Relaxed structures: Sr4ScNbO8

A uniaxial stress strained Sr4ScNbO8 along [010]. Positive strain is tensile. Indices refer to the conventional cell of the ordered crystal (C2/m). On the tetragonal axes of the simpler crystal in which Nb and Sc aren't told apart, [010] is of the type <100>. The atoms and the rest of the lattice relaxed, so that the only stress is the imposed one.

Sr4ScNbO8 (C2/m), -0.5% uniaxial strain along [010], relaxed in PBE (Quantum ESPRESSO):
{"group": "C2/m", "cell": {"a": 13.423, "b": 4.027, "c": 8.124, "beta": 107.72}, "sites": [["Nb", "2c", 0, 0, 0.5], ["O", "2b", 0, 0.5, 0], ["O", "2d", 0, 0.5, 0.5], ["O", "4i", 0.0041, 0, 0.7437], ["O", "4i", 0.1568, 0, 0.5717], ["O", "4i", 0.1685, 0, 0.092], ["Sc", "2a", 0, 0, 0], ["Sr", "4i", 0.1443, 0.5, 0.8374], ["Sr", "4i", 0.1487, 0.5, 0.308]]}

Sr4ScNbO8 (C2/m), +0.5% uniaxial strain along [010], relaxed in PBE (Quantum ESPRESSO):
{"group": "C2/m", "cell": {"a": 13.387, "b": 4.068, "c": 8.113, "beta": 107.74}, "sites": [["Nb", "2c", 0, 0, 0.5], ["O", "2b", 0, 0.5, 0], ["O", "2d", 0, 0.5, 0.5], ["O", "4i", 0.005, 0, 0.7441], ["O", "4i", 0.1569, 0, 0.5704], ["O", "4i", 0.1686, 0, 0.093], ["Sc", "2a", 0, 0, 0], ["Sr", "4i", 0.144, 0.5, 0.837], ["Sr", "4i", 0.1485, 0.5, 0.3083]]}

Sr4ScNbO8 (C2/m), +1% uniaxial strain along [010], relaxed in PBE (Quantum ESPRESSO):
{"group": "C2/m", "cell": {"a": 13.369, "b": 4.088, "c": 8.107, "beta": 107.75}, "sites": [["Nb", "2c", 0, 0, 0.5], ["O", "2b", 0, 0.5, 0], ["O", "2d", 0, 0.5, 0.5], ["O", "4i", 0.0055, 0, 0.7444], ["O", "4i", 0.1569, 0, 0.5697], ["O", "4i", 0.1686, 0, 0.0936], ["Sc", "2a", 0, 0, 0], ["Sr", "4i", 0.1439, 0.5, 0.8368], ["Sr", "4i", 0.1484, 0.5, 0.3084]]}

Sr4ScNbO8 (C2/m), +1% uniaxial strain along [010], other dimensions held, relaxed in PBE (Quantum ESPRESSO):
{"group": "C2/m", "cell": {"a": 13.405, "b": 4.088, "c": 8.119, "beta": 107.73}, "sites": [["Nb", "2c", 0, 0, 0.5], ["O", "2b", 0, 0.5, 0], ["O", "2d", 0, 0.5, 0.5], ["O", "4i", 0.0054, 0, 0.7443], ["O", "4i", 0.1567, 0, 0.5698], ["O", "4i", 0.1685, 0, 0.0934], ["Sc", "2a", 0, 0, 0], ["Sr", "4i", 0.1439, 0.5, 0.8368], ["Sr", "4i", 0.1484, 0.5, 0.3083]]}
